Crystal record: K2CaCd2Te4 (C2/m)

This crystal was built from K2SrCd2Te4 (C2/m) by replacing Sr by Ca.

The geometry is from HSE06 (VASP, 520 eV cutoff) under symmetry constraints. Values from r2SCAN (VASP), the machine-learned potential MACE-MPA-0+D3(BJ) and PBEsol (GPAW) follow a separate relaxation.

Computing times, on virtual CPUs of a shared Intel Xeon server
Method | k-points | One run
HSE06 (VASP) | 4×2×4 | not given
PBEsol (GPAW) | 6×4×6 | 3.5 min on 6 CPUs
r2SCAN (VASP) | 6×4×6 | not given
MACE-MPA-0+D3(BJ) | n/a | under 1 s on 1 CPU
One run is the wall time to compute the 9-atom cell from scratch, at fixed geometry with those k-points, plus any analysis of its bands, orbitals and charges, which differs between methods. Semilocal runs correct the energies, forces and stresses of HSE06 (VASP) for a coarse k-mesh, and a single run's time leaves them out.

Spin-orbit coupling is left out of the properties listed below, though the crystal holds Te. The HSE06 k-mesh is coarse, which can put its gap about 0.05 eV off.

Band gap (eV): HSE06 gives 2.10, r2SCAN gives 1.75, PBEsol gives 1.25
Formation energy (eV/atom): HSE06 gives −1.081, r2SCAN gives −1.129, MACE-MPA-0+D3(BJ) gives −0.935, PBEsol gives −0.911
Volume per atom (Å³): HSE06 gives 35.57, r2SCAN gives 35.26, MACE-MPA-0+D3(BJ) gives 33.56, PBEsol gives 33.49
Bulk modulus (GPa): MACE-MPA-0+D3(BJ) gives 20
Harmonic-mean electron mass (m_e): r2SCAN gives 0.255
Harmonic-mean hole mass (m_e): r2SCAN gives 0.59

In HSE06 the gap is nearly direct; the conduction edge is mainly Te s, Cd s and Te p.

At 0 K, MACE-MPA-0+D3(BJ) finds no imaginary vibration in a supercell of 72 atoms.

data_K2CaCd2Te4
_symmetry_space_group_name_H-M 'C2/m'
_symmetry_Int_Tables_number 12
_cell_length_a 17.264
_cell_length_b 4.57
_cell_length_c 8.608
_cell_angle_alpha 90
_cell_angle_beta 109.49
_cell_angle_gamma 90
loop_
_atom_site_label
_atom_site_fract_x
_atom_site_fract_y
_atom_site_fract_z
K1 0.1209 0 0.553
Ca1 0 0 0
Cd1 0.329 0 0.0192
Te1 0.2077 0 0.1967
Te2 0.4863 0 0.2463

Ca has 6 Te at 3.18 to 3.42 Å.